Relaxed structures: WMo2Si6

Films of WMo2Si6 with (001) faces were cut to different thicknesses. Each has the bulk's composition, and bare surfaces. Indices refer to the conventional cell of the ordered crystal (Fmmm). On the tetragonal axes of the simpler crystal in which Mo and W aren't told apart, (001) is of the type {110}. The in-plane lattice was held at the bulk's, and all atoms relaxed.

WMo2Si6 (Fmmm), relaxed in PBEsol:
{"group": "Fmmm", "cell": {"a": 4.518, "b": 7.818, "c": 13.554}, "sites": [["Mo", "8i", 0, 0, 0.1669], ["Si", "8h", 0, 0.1651, 0], ["Si", "16m", 0, 0.165, 0.3331], ["W", "4b", 0, 0, 0.5]]}

WMo2Si6 (Fmmm), relaxed in r2SCAN+SOC:
{"group": "Fmmm", "cell": {"a": 4.534, "b": 7.812, "c": 13.597}, "sites": [["Mo", "8i", 0, 0, 0.1669], ["Si", "8h", 0, 0.165, 0], ["Si", "16m", 0, 0.1647, 0.3331], ["W", "4b", 0, 0, 0.5]]}

The (001) surface of WMo2Si6 (Fmmm), 6.8 Å film, relaxed in r2SCAN:
9
Lattice="4.5168 0.0078 0 -2.2481 3.9176 0 0 0 17.5256" pbc="T T F"
Si 3.415 0.645 6.497
Si -1.146 3.281 6.497
Mo 1.134 1.963 6.593
W 0 0 8.763
Si 2.246 1.32 8.763
Si 0.023 2.605 8.763
Mo 1.134 1.963 10.933
Si 3.415 0.645 11.029
Si -1.146 3.281 11.029

The (001) surface of WMo2Si6 (Fmmm), 6.8 Å film, relaxed in PBEsol:
9
Lattice="4.5149 0 0 -2.2539 3.9121 0 0 0 17.5256" pbc="T T F"
Si 3.405 0.641 6.498
Si -1.144 3.271 6.498
Mo 1.13 1.956 6.604
W 0 0 8.763
Si 2.246 1.311 8.763
Si 0.015 2.601 8.763
Mo 1.13 1.956 10.922
Si 3.405 0.641 11.027
Si -1.144 3.271 11.027

The (001) surface of WMo2Si6 (Fmmm), 6.8 Å film, relaxed in r2SCAN+SOC:
9
Lattice="4.516 0.0082 0 -2.2474 3.917 0 0 0 17.5256" pbc="T T F"
Si 3.414 0.645 6.494
Si -1.145 3.28 6.494
Mo 1.134 1.963 6.595
W 0 0 8.763
Si 2.246 1.32 8.763
Si 0.022 2.605 8.763
Mo 1.134 1.963 10.931
Si 3.414 0.645 11.032
Si -1.145 3.28 11.032

The (001) surface of WMo2Si6 (Fmmm), 13.6 Å film, relaxed in r2SCAN:
18
Lattice="4.5168 0.0078 0 -2.2481 3.9176 0 0 0 24.3026" pbc="T T F"
Si 3.422 0.641 6.493
Si -1.153 3.285 6.493
Mo 1.134 1.963 6.579
Si 2.248 1.319 8.732
Si 0.02 2.607 8.732
W 0 0 8.773
Si 3.396 0.656 11.022
Mo 1.134 1.963 11.025
Si -1.127 3.27 11.022
Mo 0 0 13.278
Si 2.255 1.315 13.28
Si 0.013 2.611 13.28
W 1.134 1.963 15.53
Si 3.403 0.652 15.571
Si -1.134 3.274 15.571
Mo 0 0 17.724
Si 2.229 1.33 17.81
Si 0.039 2.595 17.81

The (001) surface of WMo2Si6 (Fmmm), 13.6 Å film, relaxed in PBEsol:
18
Lattice="4.5149 0 0 -2.2539 3.9121 0 0 0 24.3026" pbc="T T F"
Si 3.417 0.635 6.502
Si -1.156 3.277 6.502
Mo 1.13 1.956 6.599
Si 2.247 1.311 8.743
Si 0.014 2.601 8.743
W 0 0 8.787
Si 3.391 0.649 11.026
Mo 1.13 1.956 11.029
Si -1.13 3.263 11.026
Mo 0 0 13.273
Si 2.254 1.307 13.277
Si 0.007 2.605 13.277
W 1.13 1.956 15.516
Si 3.399 0.645 15.56
Si -1.138 3.267 15.56
Mo 0 0 17.704
Si 2.229 1.321 17.8
Si 0.032 2.591 17.8

The (001) surface of WMo2Si6 (Fmmm), 13.6 Å film, relaxed in r2SCAN+SOC:
18
Lattice="4.516 0.0082 0 -2.2474 3.917 0 0 0 24.3026" pbc="T T F"
Si 3.422 0.641 6.49
Si -1.153 3.285 6.49
Mo 1.134 1.963 6.581
Si 2.249 1.319 8.732
Si 0.02 2.607 8.732
W 0 0 8.773
Si 3.395 0.656 11.022
Mo 1.134 1.963 11.025
Si -1.126 3.269 11.022
Mo 0 0 13.278
Si 2.255 1.315 13.281
Si 0.013 2.611 13.281
W 1.134 1.963 15.53
Si 3.402 0.652 15.571
Si -1.133 3.273 15.571
Mo 0 0 17.722
Si 2.228 1.33 17.813
Si 0.04 2.595 17.813

The (001) surface of WMo2Si6 (Fmmm), 20.3 Å film, relaxed in r2SCAN:
27
Lattice="4.5168 0.0078 0 -2.2481 3.9176 0 0 0 31.0796" pbc="T T F"
Si 3.422 0.641 6.479
Si -1.153 3.285 6.479
Mo 1.134 1.963 6.575
Si 2.25 1.318 8.72
Si 0.019 2.607 8.72
W 0 0 8.764
Si 3.396 0.656 11.008
Mo 1.134 1.963 11.016
Si -1.127 3.27 11.008
Mo 0 0 13.273
Si 2.252 1.317 13.268
Si 0.017 2.609 13.268
Si 3.398 0.654 15.54
W 1.134 1.963 15.54
Si -1.13 3.271 15.54
Mo 0 0 17.807
Si 2.252 1.317 17.811
Si 0.017 2.609 17.811
Si 3.396 0.656 20.072
Mo 1.134 1.963 20.064
Si -1.127 3.27 20.072
W 0 0 22.315
Si 2.25 1.318 22.36
Si 0.019 2.607 22.36
Mo 1.134 1.963 24.504
Si 3.422 0.641 24.601
Si -1.153 3.285 24.601

The (001) surface of WMo2Si6 (Fmmm), 20.3 Å film, relaxed in PBEsol:
27
Lattice="4.5149 0 0 -2.2539 3.9121 0 0 0 31.0796" pbc="T T F"
Si 3.417 0.634 6.499
Si -1.156 3.278 6.499
Mo 1.13 1.956 6.606
Si 2.248 1.31 8.742
Si 0.013 2.602 8.742
W 0 0 8.79
Si 3.392 0.649 11.022
Mo 1.13 1.956 11.032
Si -1.131 3.263 11.022
Mo 0 0 13.281
Si 2.251 1.309 13.274
Si 0.01 2.603 13.274
Si 3.394 0.648 15.54
W 1.13 1.956 15.54
Si -1.133 3.264 15.54
Mo 0 0 17.799
Si 2.251 1.309 17.805
Si 0.01 2.603 17.805
Mo 1.13 1.956 20.047
Si 3.392 0.649 20.057
Si -1.131 3.263 20.057
W 0 0 22.29
Si 2.248 1.31 22.338
Si 0.013 2.602 22.338
Mo 1.13 1.956 24.474
Si 3.417 0.634 24.58
Si -1.156 3.278 24.58

The (001) surface of WMo2Si6 (Fmmm), 20.3 Å film, relaxed in r2SCAN+SOC:
27
Lattice="4.516 0.0082 0 -2.2474 3.917 0 0 0 31.0796" pbc="T T F"
Si 3.422 0.64 6.476
Si -1.154 3.285 6.476
Mo 1.134 1.963 6.576
Si 2.25 1.318 8.719
Si 0.019 2.607 8.719
W 0 0 8.765
Si 3.395 0.656 11.008
Mo 1.134 1.963 11.016
Si -1.127 3.269 11.008
Mo 0 0 13.273
Si 2.251 1.317 13.268
Si 0.017 2.608 13.268
Si 3.398 0.654 15.54
W 1.134 1.963 15.54
Si -1.129 3.271 15.54
Mo 0 0 17.807
Si 2.251 1.317 17.812
Si 0.017 2.608 17.812
Si 3.395 0.656 20.072
Mo 1.134 1.963 20.063
Si -1.127 3.269 20.072
W 0 0 22.315
Si 2.25 1.318 22.36
Si 0.019 2.607 22.36
Mo 1.134 1.963 24.504
Si 3.422 0.64 24.604
Si -1.154 3.285 24.604
